Relaxed structures: CuAgHgSnSe2Te2

Biaxial strain was applied to CuAgHgSnSe2Te2 in the (010) plane. Positive strain is tensile. Indices refer to the conventional cell of the ordered crystal (C2). The atoms and the rest of the lattice relaxed, so that the only stress is the imposed one.

CuAgHgSnSe2Te2 (C2), -0.8% biaxial strain in the (010) plane, relaxed in r2SCAN:
{"group": "C2", "cell": {"a": 8.676, "b": 12.186, "c": 6.141, "beta": 134.36}, "sites": [["Ag", "2b", 0, 0.9989, 0.5], ["Cu", "2b", 0, 0.4994, 0.5], ["Hg", "2a", 0, 0.7657, 0], ["Se", "4c", 0.2246, 0.3954, 0.9667], ["Sn", "2a", 0, 0.2687, 0], ["Te", "4c", 0.2411, 0.6253, 0.5093]]}

CuAgHgSnSe2Te2 (C2), -0.8% biaxial strain in the (010) plane, relaxed in PBEsol:
{"group": "C2", "cell": {"a": 8.607, "b": 12.083, "c": 6.091, "beta": 134.57}, "sites": [["Ag", "2b", 0, 0.0008, 0.5], ["Cu", "2b", 0, 0.4979, 0.5], ["Hg", "2a", 0, 0.7672, 0], ["Se", "4c", 0.2291, 0.397, 0.9707], ["Sn", "2a", 0, 0.268, 0], ["Te", "4c", 0.2383, 0.6232, 0.5043]]}

CuAgHgSnSe2Te2 (C2), -0.8% biaxial strain in the (010) plane, relaxed in HSE06:
{"group": "C2", "cell": {"a": 8.637, "b": 12.295, "c": 6.135, "beta": 134.26}, "sites": [["Ag", "2b", 0, 0.0005, 0.5], ["Cu", "2b", 0, 0.498, 0.5], ["Hg", "2a", 0, 0.7643, 0], ["Se", "4c", 0.2264, 0.3931, 0.9715], ["Sn", "2a", 0, 0.2687, 0], ["Te", "4c", 0.2423, 0.6284, 0.5114]]}

CuAgHgSnSe2Te2 (C2), +0.8% biaxial strain in the (010) plane, relaxed in r2SCAN:
{"group": "C2", "cell": {"a": 8.816, "b": 11.912, "c": 6.241, "beta": 134.36}, "sites": [["Ag", "2b", 0, 0.0002, 0.5], ["Cu", "2b", 0, 0.4984, 0.5], ["Hg", "2a", 0, 0.7649, 0], ["Se", "4c", 0.2244, 0.396, 0.9672], ["Sn", "2a", 0, 0.2693, 0], ["Te", "4c", 0.241, 0.6247, 0.5106]]}

CuAgHgSnSe2Te2 (C2), +0.8% biaxial strain in the (010) plane, relaxed in PBEsol:
{"group": "C2", "cell": {"a": 8.746, "b": 11.804, "c": 6.189, "beta": 134.57}, "sites": [["Ag", "2b", 0, 0.0013, 0.5], ["Cu", "2b", 0, 0.4975, 0.5], ["Hg", "2a", 0, 0.7669, 0], ["Se", "4c", 0.2286, 0.3976, 0.9707], ["Sn", "2a", 0, 0.2685, 0], ["Te", "4c", 0.2387, 0.6224, 0.5052]]}

CuAgHgSnSe2Te2 (C2), +0.8% biaxial strain in the (010) plane, relaxed in HSE06:
{"group": "C2", "cell": {"a": 8.776, "b": 12.04, "c": 6.234, "beta": 134.26}, "sites": [["Ag", "2b", 0, 0.0013, 0.5], ["Cu", "2b", 0, 0.4974, 0.5], ["Hg", "2a", 0, 0.7633, 0], ["Se", "4c", 0.2259, 0.3937, 0.9718], ["Sn", "2a", 0, 0.2693, 0], ["Te", "4c", 0.2427, 0.6278, 0.5127]]}

CuAgHgSnSe2Te2 (C2), +1.6% biaxial strain in the (010) plane, relaxed in r2SCAN:
{"group": "C2", "cell": {"a": 8.886, "b": 11.773, "c": 6.29, "beta": 134.36}, "sites": [["Ag", "2b", 0, 0.0008, 0.5], ["Cu", "2b", 0, 0.498, 0.5], ["Hg", "2a", 0, 0.7645, 0], ["Se", "4c", 0.2241, 0.3963, 0.9673], ["Sn", "2a", 0, 0.2696, 0], ["Te", "4c", 0.2411, 0.6243, 0.5112]]}

CuAgHgSnSe2Te2 (C2), +1.6% biaxial strain in the (010) plane, relaxed in PBEsol:
{"group": "C2", "cell": {"a": 8.815, "b": 11.662, "c": 6.238, "beta": 134.57}, "sites": [["Ag", "2b", 0, 0.0018, 0.5], ["Cu", "2b", 0, 0.4972, 0.5], ["Hg", "2a", 0, 0.7667, 0], ["Se", "4c", 0.2284, 0.3979, 0.9707], ["Sn", "2a", 0, 0.2687, 0], ["Te", "4c", 0.2388, 0.622, 0.5057]]}

CuAgHgSnSe2Te2 (C2), +1.6% biaxial strain in the (010) plane, relaxed in HSE06:
{"group": "C2", "cell": {"a": 8.846, "b": 11.909, "c": 6.284, "beta": 134.26}, "sites": [["Ag", "2b", 0, 0.0018, 0.5], ["Cu", "2b", 0, 0.4971, 0.5], ["Hg", "2a", 0, 0.7626, 0], ["Se", "4c", 0.2255, 0.394, 0.9717], ["Sn", "2a", 0, 0.2697, 0], ["Te", "4c", 0.2429, 0.6275, 0.5134]]}

CuAgHgSnSe2Te2 (C2), +1.6% biaxial strain in the (010) plane, other dimensions held, relaxed in r2SCAN:
{"group": "C2", "cell": {"a": 8.886, "b": 12.049, "c": 6.29, "beta": 134.36}, "sites": [["Ag", "2b", 0, 0.0017, 0.5], ["Cu", "2b", 0, 0.498, 0.5], ["Hg", "2a", 0, 0.7636, 0], ["Se", "4c", 0.2238, 0.3955, 0.9671], ["Sn", "2a", 0, 0.2698, 0], ["Te", "4c", 0.2414, 0.625, 0.5123]]}

CuAgHgSnSe2Te2 (C2), +1.6% biaxial strain in the (010) plane, other dimensions held, relaxed in PBEsol:
{"group": "C2", "cell": {"a": 8.815, "b": 11.944, "c": 6.238, "beta": 134.57}, "sites": [["Ag", "2b", 0, 0.0024, 0.5], ["Cu", "2b", 0, 0.4974, 0.5], ["Hg", "2a", 0, 0.7659, 0], ["Se", "4c", 0.2281, 0.3972, 0.9704], ["Sn", "2a", 0, 0.2688, 0], ["Te", "4c", 0.239, 0.6226, 0.5066]]}

CuAgHgSnSe2Te2 (C2), +1.6% biaxial strain in the (010) plane, other dimensions held, relaxed in HSE06:
{"group": "C2", "cell": {"a": 8.846, "b": 12.169, "c": 6.284, "beta": 134.26}, "sites": [["Ag", "2b", 0, 0.0024, 0.5], ["Cu", "2b", 0, 0.4972, 0.5], ["Hg", "2a", 0, 0.7619, 0], ["Se", "4c", 0.2253, 0.393, 0.9718], ["Sn", "2a", 0, 0.2698, 0], ["Te", "4c", 0.2433, 0.6284, 0.5144]]}
